Relaxed structures: In5AlAs2Sb4

One point defect at a time was put into In5AlAs2Sb4: In vacancy (site 1 of 5); Sb vacancy (site 4 of 4); As-on-Sb antisite (site 4 of 4). The perfect cell has 36 atoms. Its lattice was held, and the atoms relaxed.

In5AlAs2Sb4 (P1), relaxed in r2SCAN+D3(BJ):
36
Lattice="2.0514 4.4645 -8.7013 -9.7092 -2.2326 0.008 -2.051 8.9296 8.7017" pbc="T T T"
Sb 0.1 4.464 -6.948
In -5.225 4.464 -5.745
Sb -3.586 2.232 -5.43
Sb -3.586 6.696 -5.43
In -8.574 2.231 -4.3
In -8.574 6.696 -4.3
As -7.14 4.464 -3.937
In -2.613 2.232 -2.805
In -2.613 6.697 -2.805
Sb -0.976 4.465 -2.442
Sb -0.976 8.93 -2.442
In -6.079 0 -1.497
In -6.079 4.465 -1.496
In -6.078 8.929 -1.496
As -4.646 2.233 -1.118
As -4.646 6.697 -1.118
Al -9.681 2.232 0
Al -9.681 6.697 0.001
Sb -8.249 0 0.323
Sb -8.249 4.465 0.323
Sb -8.249 8.93 0.323
In -3.602 2.232 1.325
In -3.602 6.697 1.325
In -3.602 11.162 1.325
Sb -1.951 4.465 1.753
Sb -1.951 8.929 1.753
In -7.276 4.464 2.956
In -7.276 8.929 2.956
Sb -5.637 6.697 3.272
In -10.625 6.696 4.402
As -9.192 4.464 4.765
As -9.191 8.928 4.765
In -4.664 6.697 5.897
Sb -3.027 8.93 6.26
As -6.697 6.698 7.584
Al -11.732 6.697 8.702

A neutral In vacancy (site 1 of 5) in In5AlAs2Sb4 (P1), 36-atom cell, relaxed in r2SCAN:
35
Lattice="2.0609 4.482 -8.7464 -9.777 -2.2416 0.0026 -2.0603 8.9648 8.7469" pbc="T T T"
Al 2.017 4.501 -8.656
Sb 0.171 4.495 -6.693
In -5.368 4.497 -5.698
Sb -3.639 2.229 -5.459
Sb -3.59 6.702 -5.465
In -8.529 6.651 -4.344
As -7.378 0.137 -3.955
As -7.361 4.297 -3.987
In -2.601 2.341 -2.82
In -2.559 6.631 -2.821
Sb -0.707 4.462 -2.73
Sb -0.956 8.958 -2.489
In -6.16 -0.004 -1.607
In -6.157 4.502 -1.625
In -6.101 8.958 -1.492
As -4.689 2.245 -1.152
As -4.641 6.706 -1.142
Al 0.004 4.48 -0.133
Al -9.77 6.736 -0.001
Sb -8.298 0.003 0.335
Sb -8.3 4.477 0.299
Sb -8.304 8.977 0.349
In -3.59 2.151 1.292
In -3.622 6.724 1.323
In -3.59 11.31 1.357
Sb -1.951 4.461 1.725
Sb -1.973 8.983 1.8
In -7.334 4.474 2.964
In -7.461 8.978 3.069
Sb -5.686 6.747 3.287
In -10.629 6.759 4.466
As -9.236 4.474 4.797
In -4.711 6.731 5.94
Sb -3.048 8.979 6.33
As -6.739 6.737 7.647

A neutral In vacancy (site 1 of 5) in In5AlAs2Sb4 (P1), 36-atom cell, relaxed in PBEsol:
35
Lattice="2.0523 4.4635 -8.7125 -9.7157 -2.2326 0.0073 -2.0514 8.9283 8.7134" pbc="T T T"
Al 1.974 4.499 -8.609
Sb 0.238 4.466 -6.547
In -5.353 4.486 -5.647
Sb -3.605 2.236 -5.425
Sb -3.548 6.653 -5.44
In -8.48 6.604 -4.321
As -7.378 4.204 -3.979
As -7.396 0.193 -3.946
In -2.549 2.405 -2.786
Sb -0.563 4.444 -2.814
In -2.51 6.542 -2.791
Sb -0.962 8.91 -2.489
In -6.13 0.007 -1.621
In -6.133 4.464 -1.634
In -6.054 8.92 -1.482
As -4.615 6.654 -1.151
As -4.643 2.23 -1.142
Al -0.025 4.466 -0.156
Al -9.711 6.713 0.004
Sb -8.251 0.014 0.335
Sb -8.253 4.451 0.3
Sb -8.256 8.956 0.349
In -3.539 2.088 1.293
In -3.615 6.684 1.316
In -3.553 11.308 1.358
Sb -1.945 4.425 1.723
Sb -1.98 8.948 1.79
In -7.277 4.444 2.961
In -7.436 8.969 3.075
Sb -5.671 6.738 3.273
In -10.568 6.736 4.442
As -9.188 4.444 4.781
In -4.683 6.716 5.916
Sb -3.029 8.966 6.297
As -6.703 6.723 7.625

A neutral In vacancy (site 1 of 5) in In5AlAs2Sb4 (P1), 36-atom cell, relaxed in r2SCAN+D3(BJ):
35
Lattice="2.0514 4.4645 -8.7013 -9.7092 -2.2326 0.008 -2.051 8.9296 8.7017" pbc="T T T"
Al 2 4.487 -8.602
Sb 0.201 4.475 -6.608
In -5.336 4.479 -5.652
Sb -3.609 2.226 -5.426
Sb -3.558 6.669 -5.436
In -8.472 6.62 -4.319
As -7.336 4.255 -3.966
As -7.355 0.165 -3.933
In -2.567 2.354 -2.797
Sb -0.647 4.442 -2.752
In -2.524 6.582 -2.801
Sb -0.954 8.919 -2.481
In -6.118 0.002 -1.604
In -6.118 4.476 -1.619
In -6.052 8.923 -1.481
As -4.649 2.236 -1.143
As -4.61 6.67 -1.143
Al 0.001 4.462 -0.142
Al -9.703 6.709 0.005
Sb -8.239 0.006 0.336
Sb -8.245 4.457 0.3
Sb -8.248 8.944 0.348
In -3.555 2.122 1.29
In -3.605 6.693 1.316
In -3.558 11.283 1.356
Sb -1.941 4.439 1.712
Sb -1.967 8.948 1.789
In -7.281 4.453 2.956
In -7.423 8.954 3.063
Sb -5.659 6.729 3.271
In -10.56 6.738 4.448
As -9.181 4.454 4.777
In -4.682 6.707 5.911
Sb -3.031 8.95 6.299
As -6.699 6.718 7.613

A neutral Sb vacancy (site 4 of 4) in In5AlAs2Sb4 (P1), 36-atom cell, relaxed in r2SCAN:
35
Lattice="2.0609 4.482 -8.7464 -9.777 -2.2416 0.0026 -2.0603 8.9648 8.7469" pbc="T T T"
Al -7.536 2.341 -8.478
Sb 0.09 4.474 -6.909
In -5.943 4.477 -6.686
Sb -3.833 6.444 -5.56
Sb -3.833 2.497 -5.543
In -8.644 6.689 -4.268
In -8.667 2.312 -4.239
As -7.134 4.49 -4.14
In -2.629 2.307 -2.92
In -2.683 6.614 -2.902
Sb -1.022 8.889 -2.431
Sb -0.904 4.449 -2.252
In -5.721 -0.003 -1.858
In -6.14 4.485 -1.63
In -6.127 8.941 -1.533
As -4.639 2.283 -1.117
As -4.676 6.7 -1.134
As -4.627 11.17 -1.082
Al -0.013 8.937 0.031
Al -9.648 2.216 0.258
Sb -8.291 8.944 0.347
Sb -8.238 4.503 0.36
In -3.63 6.73 1.332
In -3.69 2.209 1.419
In -3.691 11.208 1.439
Sb -2.008 4.458 1.837
Sb -1.985 8.975 1.828
In -7.201 4.449 3.021
In -7.233 8.999 2.975
Sb -5.602 6.748 3.384
In -10.69 6.689 4.494
As -9.273 8.978 4.742
As -9.231 4.458 4.765
In -4.552 6.781 6.029
Sb -2.946 9.093 6.482

A neutral Sb vacancy (site 4 of 4) in In5AlAs2Sb4 (P1), 36-atom cell, relaxed in PBEsol:
35
Lattice="2.0523 4.4635 -8.7125 -9.7157 -2.2326 0.0073 -2.0514 8.9283 8.7134" pbc="T T T"
Al -7.457 2.367 -8.432
Sb 0.099 4.452 -6.883
In -5.938 4.473 -6.702
Sb -3.833 2.531 -5.524
Sb -3.826 6.383 -5.533
In -8.617 2.309 -4.216
In -8.584 6.653 -4.245
As -7.066 4.468 -4.137
In -2.614 2.307 -2.915
In -2.666 6.573 -2.887
Sb -1.017 8.844 -2.426
Sb -0.886 4.428 -2.22
In -5.686 -0.003 -1.857
In -6.1 4.46 -1.621
In -6.09 8.904 -1.53
As -4.605 2.273 -1.105
As -4.65 6.67 -1.126
As -4.596 11.12 -1.075
Al -0.017 8.899 0.034
Al -9.555 2.158 0.293
Sb -8.238 8.914 0.345
Sb -8.185 4.474 0.364
In -3.605 6.703 1.326
In -3.675 2.19 1.428
In -3.682 11.168 1.441
Sb -2.002 4.433 1.835
Sb -1.981 8.944 1.831
In -7.143 4.425 3.012
In -7.181 8.977 2.963
Sb -5.561 6.727 3.377
In -10.628 6.66 4.487
As -9.176 4.436 4.741
As -9.223 8.945 4.711
In -4.518 6.76 6.015
Sb -2.929 9.068 6.467

A neutral Sb vacancy (site 4 of 4) in In5AlAs2Sb4 (P1), 36-atom cell, relaxed in r2SCAN+D3(BJ):
35
Lattice="2.0514 4.4645 -8.7013 -9.7092 -2.2326 0.008 -2.051 8.9296 8.7017" pbc="T T T"
Al -7.456 2.353 -8.427
Sb 0.1 4.458 -6.878
In -5.905 4.47 -6.679
Sb -3.816 2.501 -5.517
Sb -3.808 6.41 -5.531
In -8.609 2.306 -4.213
In -8.582 6.662 -4.239
As -7.075 4.472 -4.13
In -2.616 2.302 -2.906
In -2.66 6.577 -2.885
Sb -1.019 8.85 -2.419
Sb -0.889 4.425 -2.225
In -5.7 -0.003 -1.83
In -6.099 4.467 -1.626
In -6.084 8.904 -1.521
As -4.615 2.274 -1.105
As -4.646 6.672 -1.128
As -4.603 11.126 -1.069
Al -0.014 8.899 0.032
Al -9.551 2.177 0.277
Sb -8.237 8.91 0.347
Sb -8.179 4.482 0.36
In -3.604 6.701 1.323
In -3.664 2.201 1.415
In -3.668 11.167 1.437
Sb -1.99 4.44 1.826
Sb -1.976 8.94 1.822
In -7.147 4.434 3.009
In -7.186 8.965 2.965
Sb -5.558 6.725 3.374
In -10.621 6.661 4.477
As -9.171 4.44 4.742
As -9.22 8.944 4.722
In -4.522 6.76 6.011
Sb -2.928 9.065 6.456

A neutral As-on-Sb antisite (site 4 of 4) in In5AlAs2Sb4 (P1), 36-atom cell, relaxed in r2SCAN:
36
Lattice="2.0609 4.482 -8.7464 -9.777 -2.2416 0.0026 -2.0603 8.9648 8.7469" pbc="T T T"
Sb 0.129 4.507 -7.001
In -5.326 4.482 -5.906
Sb -3.628 2.268 -5.493
Sb -3.631 6.694 -5.466
In -8.646 2.236 -4.331
In -8.637 6.723 -4.327
As -7.186 4.477 -4
In -2.676 2.24 -2.834
In -2.631 6.694 -2.814
Sb -0.998 8.966 -2.459
Sb -0.969 4.447 -2.425
In -6.125 4.479 -1.529
In -6.124 8.965 -1.494
In -6.219 0.003 -1.437
As -4.71 2.226 -1.112
As -4.677 6.717 -1.124
Al -9.678 -2.103 0.011
Al -9.674 2.105 0.013
Al -9.751 6.719 -0.01
As -8.313 0.001 0.314
Sb -8.309 4.443 0.312
Sb -8.321 9.002 0.328
In -3.636 2.245 1.336
In -3.602 6.707 1.32
In -3.605 11.219 1.323
Sb -1.927 4.458 1.75
Sb -1.957 8.964 1.764
In -7.316 4.486 2.965
In -7.32 8.96 2.976
Sb -5.645 6.724 3.297
In -10.693 6.725 4.423
As -9.243 4.482 4.788
As -9.252 8.966 4.808
In -4.7 6.754 5.959
Sb -3.028 9 6.315
As -6.767 6.746 7.639

A neutral As-on-Sb antisite (site 4 of 4) in In5AlAs2Sb4 (P1), 36-atom cell, relaxed in PBEsol:
36
Lattice="2.0523 4.4635 -8.7125 -9.7157 -2.2326 0.0073 -2.0514 8.9283 8.7134" pbc="T T T"
Sb 0.129 4.488 -6.97
In -5.29 4.463 -5.878
Sb -3.6 2.259 -5.47
Sb -3.604 6.666 -5.441
In -8.593 2.226 -4.31
In -8.583 6.695 -4.305
As -7.142 4.458 -3.98
In -2.658 2.231 -2.824
In -2.612 6.666 -2.802
Sb -0.993 8.929 -2.451
Sb -0.963 4.428 -2.416
In -6.087 4.461 -1.52
In -6.086 8.928 -1.485
In -6.178 0.004 -1.429
As -4.679 2.217 -1.106
As -4.649 6.69 -1.118
Al -9.615 -2.093 0.017
Al -9.61 2.097 0.02
Al -9.688 6.69 -0.004
As -8.25 0.001 0.318
Sb -8.254 4.424 0.316
Sb -8.268 8.966 0.331
In -3.615 2.236 1.333
In -3.58 6.68 1.316
In -3.583 11.173 1.319
Sb -1.918 4.441 1.747
Sb -1.948 8.927 1.761
In -7.271 4.468 2.957
In -7.275 8.923 2.967
Sb -5.609 6.697 3.287
In -10.63 6.697 4.41
As -9.189 4.463 4.773
As -9.197 8.929 4.792
In -4.673 6.727 5.937
Sb -3.012 8.963 6.289
As -6.729 6.718 7.61

A neutral As-on-Sb antisite (site 4 of 4) in In5AlAs2Sb4 (P1), 36-atom cell, relaxed in r2SCAN+D3(BJ):
36
Lattice="2.0514 4.4645 -8.7013 -9.7092 -2.2326 0.008 -2.051 8.9296 8.7017" pbc="T T T"
Sb 0.133 4.489 -6.966
In -5.282 4.465 -5.872
Sb -3.602 2.259 -5.464
Sb -3.605 6.668 -5.435
In -8.589 2.227 -4.302
In -8.579 6.697 -4.297
As -7.138 4.46 -3.976
In -2.655 2.232 -2.82
In -2.609 6.668 -2.799
Sb -0.965 4.429 -2.41
Sb -0.994 8.93 -2.444
In -6.084 4.462 -1.517
In -6.083 8.93 -1.481
In -6.176 0.004 -1.425
As -4.679 2.217 -1.104
As -4.648 6.691 -1.116
Al -9.604 -2.094 0.015
Al -9.6 2.097 0.018
Al -9.677 6.692 -0.005
As -8.254 0.001 0.315
Sb -8.252 4.425 0.315
Sb -8.266 8.968 0.329
In -3.609 2.236 1.333
In -3.574 6.681 1.317
In -3.577 11.175 1.32
Sb -1.913 4.441 1.739
Sb -1.942 8.929 1.754
In -7.262 4.469 2.955
In -7.266 8.924 2.964
Sb -5.608 6.698 3.282
In -10.625 6.698 4.407
As -9.185 4.465 4.767
As -9.193 8.931 4.786
In -4.669 6.728 5.931
Sb -3.014 8.965 6.285
As -6.728 6.72 7.602
